Relaxed structures: MnFeCoPd

Biaxial strain was applied to MnFeCoPd in the (001) plane. Positive strain is tensile. Indices refer to the conventional cell of the ordered crystal (Amm2). The atoms and the rest of the lattice relaxed, so that the only stress is the imposed one.

MnFeCoPd (Amm2), -3% biaxial strain in the (001) plane, spin-polarized, relaxed in PBE (VASP):
{"group": "Amm2", "cell": {"a": 4.054, "b": 5.811, "c": 8.674}, "sites": [["Co", "2a", 0, 0, 0.0002], ["Co", "2b", 0.5, 0, 0.7448], ["Fe", "4e", 0.5, 0.2221, 0.9972], ["Mn", "4d", 0, 0.2374, 0.7512], ["Pd", "2a", 0, 0, 0.5001], ["Pd", "2b", 0.5, 0, 0.2582]]}

MnFeCoPd (Amm2), -1.5% biaxial strain in the (001) plane, spin-polarized, relaxed in PBE (VASP):
{"group": "Amm2", "cell": {"a": 4.117, "b": 5.901, "c": 8.576}, "sites": [["Co", "2a", 0, 0, 0.0013], ["Co", "2b", 0.5, 0, 0.7438], ["Fe", "4e", 0.5, 0.2209, 0.9968], ["Mn", "4d", 0, 0.2375, 0.7514], ["Pd", "2a", 0, 0, 0.4996], ["Pd", "2b", 0.5, 0, 0.259]]}

MnFeCoPd (Amm2), +1.5% biaxial strain in the (001) plane, spin-polarized, relaxed in PBE (VASP):
{"group": "Amm2", "cell": {"a": 4.242, "b": 6.081, "c": 8.374}, "sites": [["Co", "2a", 0, 0, 0.0031], ["Co", "2b", 0.5, 0, 0.7421], ["Fe", "4e", 0.5, 0.2188, 0.9959], ["Mn", "4d", 0, 0.2373, 0.7518], ["Pd", "2a", 0, 0, 0.4987], ["Pd", "2b", 0.5, 0, 0.2607]]}

MnFeCoPd (Amm2), +3% biaxial strain in the (001) plane, spin-polarized, relaxed in PBE (VASP):
{"group": "Amm2", "cell": {"a": 4.305, "b": 6.171, "c": 8.267}, "sites": [["Co", "2a", 0, 0, 0.0037], ["Co", "2b", 0.5, 0, 0.7414], ["Fe", "4e", 0.5, 0.2179, 0.9953], ["Mn", "4d", 0, 0.2372, 0.752], ["Pd", "2a", 0, 0, 0.4985], ["Pd", "2b", 0.5, 0, 0.2617]]}

MnFeCoPd (Amm2), +3% biaxial strain in the (001) plane, other dimensions held, spin-polarized, relaxed in PBE (VASP):
{"group": "Amm2", "cell": {"a": 4.305, "b": 6.171, "c": 8.475}, "sites": [["Co", "2a", 0, 0, 0.0024], ["Co", "2b", 0.5, 0, 0.7444], ["Fe", "4e", 0.5, 0.2187, 0.9954], ["Mn", "4d", 0, 0.2376, 0.7518], ["Pd", "2a", 0, 0, 0.499], ["Pd", "2b", 0.5, 0, 0.2597]]}
